Relaxed structures: Cd2Zn5Te7

In Cd2Zn5Te7, one Cd atom in 6 (site 1 of 2) was replaced by Sb, Hg or Tl. All runs used one cell of 42 atoms, in which the atoms and the lattice relaxed.

Sb substituting for Cd (site 1 of 2) in Cd2Zn5Te7 (R3m), 1 in 6, spin-polarized, relaxed in r2SCAN:
42
Lattice="0.0025 7.6047 -0.0184 -6.5846 -3.8045 -0.0184 -2.0867 1.2048 25.6215" pbc="T T T"
Te -6.554 1.244 0.656
Te -2.165 1.25 0.694
Te -4.355 5.054 0.656
Cd -6.554 -1.285 1.808
Cd -4.372 2.524 1.802
Cd -2.164 6.318 1.808
Te -6.552 -1.282 4.632
Te -4.381 2.529 4.626
Te -2.166 6.315 4.632
Zn -4.354 0 5.475
Zn -6.578 3.798 5.487
Zn -2.177 3.771 5.475
Te -4.346 0.012 8.125
Te -2.184 3.758 8.125
Te -6.598 3.809 8.151
Zn -6.573 1.251 8.874
Zn -4.37 5.067 8.874
Zn -2.188 1.263 9.176
Te -6.746 1.126 11.524
Te -4.348 5.279 11.524
Te -2.477 1.43 11.806
Cd -6.677 -1.444 12.909
Cd -2.088 6.505 12.909
Sb -5.182 2.992 13.023
Te -6.393 -1.379 15.743
Te -2.002 6.226 15.743
Te -4.162 2.403 15.943
Zn -6.381 3.684 16.65
Zn -4.195 -0.138 16.674
Zn -1.978 3.701 16.674
Te -4.235 -0.113 19.323
Te -6.441 3.719 19.301
Te -2.02 3.724 19.323
Zn -6.421 1.185 20.16
Zn -2.051 1.184 20.172
Zn -4.237 4.968 20.16
Te -6.432 1.184 22.81
Te -2.053 1.185 22.825
Te -4.241 4.978 22.81
Zn -6.442 -1.352 23.649
Zn -2.05 6.255 23.649
Zn -4.245 2.451 23.671

Sb substituting for Cd (site 1 of 2) in Cd2Zn5Te7 (R3m), 1 in 6, spin-polarized, relaxed in PBEsol:
42
Lattice="0.0034 7.5384 -0.0216 -6.5268 -3.7722 -0.0216 -2.0484 1.1827 25.3526" pbc="T T T"
Te -6.505 1.235 0.648
Te -4.322 5.016 0.648
Te -2.158 1.246 0.69
Cd -6.506 -1.272 1.792
Cd -4.348 2.51 1.787
Cd -2.151 6.271 1.792
Te -6.518 -1.258 4.584
Te -4.376 2.526 4.578
Te -2.17 6.274 4.584
Zn -4.341 0.018 5.412
Zn -6.552 3.783 5.446
Zn -2.186 3.75 5.412
Te -4.336 0.033 8.038
Te -2.197 3.739 8.038
Te -6.581 3.8 8.092
Zn -6.55 1.255 8.784
Zn -4.362 5.045 8.784
Zn -2.218 1.28 9.107
Te -6.668 1.016 11.401
Te -4.214 5.267 11.401
Te -2.488 1.436 11.738
Cd -6.568 -1.558 12.779
Sb -5.123 2.958 12.833
Cd -1.935 6.467 12.779
Te -6.295 -1.398 15.576
Te -1.937 6.15 15.576
Te -4.097 2.365 15.711
Zn -4.118 -0.154 16.472
Zn -6.286 3.629 16.467
Zn -1.926 3.643 16.472
Te -4.164 -0.125 19.103
Te -6.347 3.664 19.092
Te -1.973 3.669 19.103
Zn -6.334 1.152 19.935
Zn -4.164 4.909 19.935
Zn -2.001 1.155 19.952
Te -6.35 1.157 22.564
Te -2.01 1.16 22.584
Te -4.177 4.921 22.564
Zn -6.361 -1.355 23.399
Zn -4.184 2.416 23.42
Zn -2.007 6.186 23.399

Hg substituting for Cd (site 1 of 2) in Cd2Zn5Te7 (R3m), 1 in 6, relaxed in r2SCAN:
42
Lattice="-0.0003 7.6275 0 -6.6057 -3.8135 0 -2.2017 1.2712 25.346" pbc="T T T"
Te -6.606 1.272 0.694
Te -2.202 1.271 0.694
Te -4.404 5.085 0.694
Cd -6.606 -1.271 1.826
Cd -4.404 2.543 1.826
Cd -2.202 6.356 1.826
Te -6.606 -1.271 4.645
Te -4.404 2.543 4.646
Te -2.202 6.356 4.645
Zn -4.404 0 5.492
Zn -6.606 3.814 5.492
Zn -2.202 3.814 5.492
Te -4.404 0 8.14
Te -6.606 3.814 8.14
Te -2.202 3.814 8.14
Zn -6.604 1.273 8.979
Zn -2.204 1.272 8.979
Zn -4.404 5.083 8.979
Te -6.611 1.269 11.618
Te -2.197 1.268 11.618
Te -4.404 5.091 11.618
Cd -6.605 -1.271 12.751
Hg -4.404 2.542 12.778
Cd -2.202 6.356 12.751
Te -6.606 -1.271 15.57
Te -4.404 2.543 15.586
Te -2.202 6.356 15.57
Zn -4.404 -0.005 16.417
Zn -6.61 3.816 16.417
Zn -2.197 3.816 16.417
Te -4.404 0 19.066
Te -6.606 3.814 19.066
Te -2.202 3.814 19.066
Zn -6.606 1.271 19.912
Zn -2.202 1.271 19.912
Zn -4.404 5.085 19.912
Te -6.606 1.271 22.56
Te -2.202 1.271 22.56
Te -4.404 5.085 22.56
Zn -6.606 -1.271 23.399
Zn -4.404 2.542 23.399
Zn -2.202 6.356 23.399

Hg substituting for Cd (site 1 of 2) in Cd2Zn5Te7 (R3m), 1 in 6, relaxed in PBEsol:
42
Lattice="-0.0006 7.564 -0.0001 -6.5509 -3.7815 -0.0001 -2.183 1.2604 25.1135" pbc="T T T"
Te -6.551 1.261 0.693
Te -2.184 1.261 0.693
Te -4.368 5.043 0.693
Cd -6.551 -1.26 1.812
Cd -4.368 2.522 1.811
Cd -2.184 6.303 1.812
Te -6.551 -1.26 4.602
Te -4.367 2.522 4.601
Te -2.184 6.303 4.602
Zn -4.367 0 5.437
Zn -6.551 3.782 5.437
Zn -2.184 3.782 5.437
Te -4.367 0 8.066
Te -6.551 3.782 8.066
Te -2.184 3.782 8.066
Zn -6.55 1.262 8.895
Zn -2.185 1.261 8.895
Zn -4.367 5.042 8.895
Te -6.558 1.257 11.515
Te -2.176 1.256 11.515
Te -4.367 5.051 11.515
Cd -6.55 -1.26 12.637
Cd -2.184 6.303 12.637
Hg -4.367 2.521 12.652
Te -6.551 -1.26 15.426
Te -4.367 2.522 15.437
Te -2.184 6.303 15.426
Zn -4.367 -0.003 16.261
Zn -6.554 3.784 16.261
Zn -2.181 3.784 16.261
Te -4.367 0 18.891
Te -6.551 3.782 18.891
Te -2.184 3.782 18.891
Zn -6.551 1.261 19.728
Zn -2.183 1.26 19.728
Zn -4.367 5.043 19.728
Te -6.551 1.261 22.356
Te -2.183 1.26 22.356
Te -4.367 5.043 22.356
Zn -6.55 -1.261 23.186
Zn -4.367 2.521 23.186
Zn -2.183 6.303 23.186

Tl substituting for Cd (site 1 of 2) in Cd2Zn5Te7 (R3m), 1 in 6, spin-polarized, relaxed in r2SCAN:
42
Lattice="0.0001 7.6342 -0.0005 -6.6114 -3.8172 -0.0005 -2.2011 1.2708 25.5715" pbc="T T T"
Te -6.615 1.27 0.692
Te -2.2 1.27 0.707
Te -4.407 5.093 0.692
Cd -6.608 -1.271 1.832
Cd -4.411 2.546 1.813
Cd -2.203 6.358 1.832
Te -4.409 2.546 4.632
Te -6.611 -1.272 4.654
Te -2.204 6.361 4.654
Zn -4.408 0.008 5.49
Zn -6.606 3.814 5.49
Zn -2.211 3.814 5.49
Te -4.408 0.019 8.143
Te -6.596 3.808 8.143
Te -2.221 3.808 8.143
Zn -6.631 1.262 8.974
Zn -2.186 1.262 8.977
Zn -4.408 5.112 8.974
Te -6.695 1.224 11.62
Te -2.124 1.226 11.624
Te -4.407 5.186 11.62
Cd -6.612 -1.273 12.87
Cd -2.204 6.362 12.87
Tl -4.411 2.547 12.95
Te -6.607 -1.275 15.716
Te -2.2 6.359 15.716
Te -4.402 2.542 15.991
Zn -4.403 -0.042 16.648
Zn -6.64 3.834 16.646
Zn -2.165 3.834 16.648
Te -4.403 -0.023 19.296
Te -6.625 3.825 19.294
Te -2.182 3.825 19.296
Zn -6.598 1.276 20.141
Zn -2.209 1.276 20.141
Zn -4.404 5.076 20.141
Te -6.603 1.274 22.788
Te -2.205 1.273 22.789
Te -4.405 5.081 22.788
Zn -6.608 -1.273 23.621
Zn -4.403 2.542 23.639
Zn -2.202 6.359 23.621

Tl substituting for Cd (site 1 of 2) in Cd2Zn5Te7 (R3m), 1 in 6, spin-polarized, relaxed in PBEsol:
42
Lattice="0.0002 7.5725 -0.0005 -6.5579 -3.7864 -0.0005 -2.1831 1.2604 25.3325" pbc="T T T"
Te -6.561 1.259 0.69
Te -2.181 1.259 0.706
Te -4.371 5.053 0.69
Cd -6.554 -1.261 1.818
Cd -4.375 2.526 1.797
Cd -2.185 6.306 1.818
Te -6.557 -1.262 4.612
Te -4.373 2.525 4.589
Te -2.186 6.31 4.612
Zn -4.372 0.008 5.435
Zn -6.552 3.783 5.435
Zn -2.193 3.782 5.435
Te -4.372 0.018 8.071
Te -6.542 3.777 8.071
Te -2.202 3.777 8.071
Zn -6.575 1.252 8.89
Zn -2.169 1.252 8.893
Zn -4.372 5.069 8.89
Te -6.643 1.212 11.52
Te -2.103 1.214 11.524
Te -4.371 5.147 11.52
Cd -6.558 -1.263 12.763
Tl -4.375 2.526 12.813
Cd -2.185 6.311 12.763
Te -6.554 -1.264 15.571
Te -2.182 6.308 15.571
Te -4.367 2.521 15.812
Zn -4.368 -0.04 16.485
Zn -6.585 3.802 16.483
Zn -2.15 3.803 16.485
Te -4.368 -0.02 19.112
Te -6.569 3.793 19.11
Te -2.167 3.793 19.112
Zn -6.545 1.266 19.949
Zn -2.191 1.265 19.95
Zn -4.369 5.036 19.949
Te -6.55 1.264 22.577
Te -2.187 1.263 22.577
Te -4.37 5.04 22.577
Zn -6.555 -1.262 23.4
Zn -4.368 2.522 23.419
Zn -2.185 6.308 23.4
